Relaxed structures: Li2BaSi

One point defect at a time was put into Li2BaSi: Ba vacancy; Ba interstitial. The perfect cell has 32 atoms. Its lattice was held, and the atoms relaxed.

A neutral Ba vacancy in Li2BaSi (Pmmn), 32-atom cell, relaxed in PBE (GPAW):
{"group": "Imm2", "cell": {"a": 9.335, "b": 13.359, "c": 12.781}, "sites": [["Ba", "2a", 0, 0, 0.0507], ["Ba", "2b", 0, 0.5, 0.0436], ["Ba", "2b", 0, 0.5, 0.5552], ["Ba", "8e", 0.243, 0.243, 0.4533], ["Li", "4d", 0, 0.097, 0.7881], ["Li", "4d", 0, 0.0984, 0.3003], ["Li", "4d", 0, 0.3964, 0.794], ["Li", "4d", 0, 0.3998, 0.2977], ["Li", "8e", 0.2437, 0.138, 0.7038], ["Li", "8e", 0.2475, 0.1543, 0.2035], ["Si", "4c", 0.2433, 0.5, 0.832], ["Si", "4c", 0.2477, 0.5, 0.3563], ["Si", "4d", 0, 0.2517, 0.6573], ["Si", "4d", 0, 0.2555, 0.155]]}

A neutral Ba interstitial in Li2BaSi (Pmmn), 32-atom cell, relaxed in PBE (GPAW):
33
Lattice="9.3346 0 0 -4.6673 -6.6795 -6.3905 4.6673 6.6795 -6.3905" pbc="T T T"
Si 2.334 0.111 -10.816
Si 7.001 0.103 -10.699
Li 0.041 -1.157 -10.066
Li 4.626 -1.157 -10.066
Li 4.689 1.528 -10.087
Li 9.313 1.528 -10.087
Li 2.334 -2.061 -9.007
Li 7.001 -2.024 -9.037
Li 7.001 2.076 -8.882
Si -0.008 -3.442 -8.611
Si 4.675 -3.442 -8.611
Si 4.687 3.376 -8.086
Si 9.315 3.376 -8.086
Ba 2.334 1.236 -7.779
Ba 5.082 -0.323 -6.811
Ba 8.92 -0.323 -6.811
Ba -2.334 -3.668 -6.252
Ba 2.334 -3.383 -5.894
Ba 7.001 3.343 -5.615
Ba 11.668 3.52 -5.359
Si 2.334 -0.19 -4.64
Si 7.001 -0.361 -4.163
Li 4.659 1.101 -3.841
Li 9.343 1.101 -3.841
Li -0.031 -1.628 -3.687
Li 4.699 -1.628 -3.687
Li 7.001 -3.336 -3.358
Li 2.334 1.73 -2.8
Li 7.001 1.821 -2.651
Li 2.334 -1.941 -2.53
Li 7.001 -1.646 -1.922
Ba 0.031 0.024 -0.53
Ba 4.636 0.024 -0.53
